Orthorhombic Sr6ZnAl from first principles

This crystal was modelled from Sr6ZnAl (I4/mmm) by rearranging the Al and Zn atoms into a pattern of space group Cmmm.

How was it computed?
VASP relaxed the cell in r2SCAN, with PBE PAW potentials (Al, Zn, Sr_sv), a 450 eV cutoff, Gaussian smearing of 0.1 eV. That geometry also served for the hybrid HSE06 (VASP). A copy was also relaxed with PBEsol (GPAW) and the machine-learned potential SevenNet-l3i5.

Computing times, on virtual CPUs of a shared AMD EPYC server
Method | k-points | One run
r2SCAN (VASP) | 5×5×9 | not given
r2SCAN (GPAW) | 5×5×9 | 8.6 min on 8 CPUs
PBEsol (GPAW) | 5×5×9 | 2.5 min on 6 CPUs
HSE06 (VASP) | 4×4×8 | not given
HSEsol (VASP) | 4×4×8 | not given
SevenNet-l3i5 | n/a | under 1 s on 1 CPU
One run is the wall time to compute the 8-atom cell from scratch, at fixed geometry with those k-points, plus any analysis of its bands, orbitals and charges, which differs between methods. HSE06 (VASP) takes its exact exchange from every second k-point along each axis. HSEsol (VASP) takes its exact exchange from every second k-point along each axis.

HSE06 tends to make a metal's bands too wide and its moments too large, so a GGA is often nearer to measurement. The density of states is a broadened average over interpolated bands, and can be 20% or more from the value at the Fermi level itself.

Where are the atoms?
The crystal is orthorhombic (Cmmm). Its primitive cell in fractional coordinates:
a, b, c = 11.171, 11.171, 4.058 Å; α, β, γ = 90°, 90°, 137.73°
Al 0.5 0.5 0
Zn 0 0 0
Sr 0.749 0.251 0
Sr 0.251 0.749 0
Sr 0.1594 0.3381 0.5
Sr 0.6619 0.8406 0.5
Sr 0.3381 0.1594 0.5
Sr 0.8406 0.6619 0.5

What does the calculation predict?
Property | r2SCAN | HSE06 | PBEsol | SevenNet-l3i5
Formation energy (eV/atom) | −0.080 | n/a | −0.060 | −0.057
Volume per atom (Å³) | 42.58 | n/a | 40.11 | 43.26
Bulk modulus (GPa) | n/a | n/a | n/a | 18
Density of states at E_F (states/eV per atom) | 0.82 | 0.55 | 0.83 | n/a

It has no band gap in r2SCAN. It has none in HSE06 or HSEsol either. Local-orbital LDA in the program SIESTA disagrees on the volume per atom, giving 36.64 Å³.

What is known of its stability?
At 0 K, SevenNet-l3i5 finds no imaginary vibration in a supercell of 32 atoms.